Relaxed structures: Ca2Au2PSb

One point defect at a time was put into Ca2Au2PSb: P vacancy; Ca vacancy (site 1 of 2); Ca vacancy (site 2 of 2). The perfect cell has 24 atoms. Its lattice was held, and the atoms relaxed.

A neutral P vacancy in Ca2Au2PSb (P3m1), 24-atom cell, relaxed in r2SCAN:
{"group": "P3m1", "cell": {"a": 8.95, "c": 8.05}, "sites": [["Au", "1a", 0, 0, 0.3026], ["Au", "1b", "1/3", "2/3", 0.7697], ["Au", "3d", 0.3417, 0.1708, 0.7715], ["Au", "3d", 0.5006, 0.0012, 0.2898], ["Ca", "1c", "2/3", "1/3", 0.0032], ["Ca", "1c", "2/3", "1/3", 0.5285], ["Ca", "3d", 0.1673, 0.3346, 0.5353], ["Ca", "3d", 0.1683, 0.3366, 0.9961], ["P", "3d", 0.0038, 0.5019, 0.7629], ["Sb", "1b", "1/3", "2/3", 0.2542], ["Sb", "3d", 0.3309, 0.1655, 0.2507]]}

A neutral P vacancy in Ca2Au2PSb (P3m1), 24-atom cell, relaxed in PBEsol:
{"group": "P3m1", "cell": {"a": 8.896, "c": 7.827}, "sites": [["Au", "1a", 0, 0, 0.2282], ["Au", "1b", "1/3", "2/3", 0.7051], ["Au", "3d", 0.3334, 0.1667, 0.698], ["Au", "3d", 0.5057, 0.0114, 0.2218], ["Ca", "1c", "2/3", "1/3", 0.47], ["Ca", "1c", "2/3", "1/3", 0.9948], ["Ca", "3d", 0.1648, 0.3296, 0.0033], ["Ca", "3d", 0.1682, 0.3364, 0.4655], ["P", "3d", 0.3292, 0.1646, 0.2462], ["Sb", "1a", 0, 0, 0.7534], ["Sb", "3d", 0.0005, 0.5002, 0.7557]]}

A neutral Ca vacancy (site 1 of 2) in Ca2Au2PSb (P3m1), 24-atom cell, relaxed in r2SCAN:
23
Lattice="0 0 -8.0504 4.4751 7.7511 0 4.4751 -7.7511 0" pbc="T T T"
Ca 4.427 0.033 -8.004
Ca 6.655 3.891 -8.004
Ca 2.24 3.868 -7.936
Au 4.464 -5.266 -6.328
Au 6.787 -1.242 -6.328
P 4.417 -2.557 -6.156
Au 2.193 -1.272 -6.151
P 6.625 1.336 -6.077
Au 4.428 2.605 -6.06
P 2.221 1.302 -5.754
P 4.453 5.167 -5.754
Ca 8.737 0.117 -4.355
Ca 6.448 -3.729 -4.29
Ca 2.46 -3.987 -4.218
Ca 4.677 -0.147 -4.218
Au 2.285 1.241 -3.108
Au 4.538 5.142 -3.108
Au 4.427 -2.562 -2.178
Au 6.665 1.313 -2.121
Sb 4.37 2.638 -1.974
Sb 2.111 -1.225 -1.904
Sb 4.58 -5.267 -1.844
Sb 6.846 -1.342 -1.844

A neutral Ca vacancy (site 1 of 2) in Ca2Au2PSb (P3m1), 24-atom cell, relaxed in PBEsol:
23
Lattice="0 0 -7.8271 4.4482 7.7044 0 4.4482 -7.7044 0" pbc="T T T"
Ca 4.389 0.076 -7.795
Ca 6.572 3.856 -7.795
Ca 2.287 3.81 -7.717
Au 4.433 -5.224 -6.278
Au 6.735 -1.237 -6.278
Au 2.161 -1.254 -6.063
P 4.391 -2.542 -5.975
P 6.594 1.323 -5.887
Au 4.409 2.585 -5.873
P 2.201 1.288 -5.589
P 4.428 5.145 -5.589
Ca 8.681 0.118 -4.266
Ca 6.394 -3.698 -4.159
Ca 2.469 -3.938 -4.099
Ca 4.64 -0.179 -4.099
Au 2.249 1.235 -2.994
Au 4.498 5.13 -2.994
Au 4.418 -2.557 -2.051
Au 6.636 1.299 -2.117
Sb 4.353 2.617 -1.95
Sb 2.085 -1.21 -1.788
Sb 4.555 -5.268 -1.682
Sb 6.834 -1.32 -1.682

A neutral Ca vacancy (site 2 of 2) in Ca2Au2PSb (P3m1), 24-atom cell, relaxed in r2SCAN:
23
Lattice="0 0 -8.0504 4.4751 7.7511 0 4.4751 -7.7511 0" pbc="T T T"
Ca 2.252 -3.773 -7.976
Ca 4.389 -0.072 -7.976
Ca 8.907 0.02 -7.862
P 6.668 1.312 -6.222
Au 4.463 2.585 -6.218
P 4.403 -2.548 -6.097
Au 2.094 -1.214 -6.052
P 2.237 1.34 -6.143
P 4.429 5.135 -6.143
Au 4.547 -5.089 -6.047
Au 6.676 -1.401 -6.047
Ca 4.299 0.02 -4.241
Ca 6.603 4.01 -4.241
Ca 2.295 3.837 -4.114
Au 7.286 0.955 -3.936
Au 4.544 -2.629 -2.158
Sb 4.247 -5.317 -2.074
Sb 2.188 -1.269 -2.087
Sb 6.723 -1.027 -2.074
Au 2.23 1.413 -2.044
Sb 4.693 2.452 -2.046
Au 4.362 5.105 -2.044
Ca 6.677 -3.86 -0.015

A neutral Ca vacancy (site 2 of 2) in Ca2Au2PSb (P3m1), 24-atom cell, relaxed in PBEsol:
23
Lattice="0 0 -7.8271 4.4482 7.7044 0 4.4482 -7.7044 0" pbc="T T T"
Ca 6.576 -3.802 -7.82
Ca 2.273 -3.701 -7.758
Ca 4.337 -0.126 -7.758
Ca 8.87 0.01 -7.63
P 6.601 1.32 -6.165
Au 4.414 2.582 -6.078
P 2.207 1.331 -6.011
P 4.394 5.12 -6.011
P 4.389 -2.54 -5.939
Au 4.488 -5.073 -5.788
Au 6.633 -1.359 -5.788
Au 2.086 -1.209 -5.785
Ca 4.303 0.079 -4.124
Ca 6.526 3.93 -4.124
Ca 2.319 3.792 -3.978
Au 7.336 0.896 -3.924
Au 4.502 -2.605 -2.141
Sb 2.146 -1.244 -2.144
Sb 4.204 -5.305 -2.036
Sb 6.692 -0.997 -2.036
Au 2.228 1.419 -1.914
Sb 4.713 2.41 -1.936
Au 4.329 5.058 -1.914
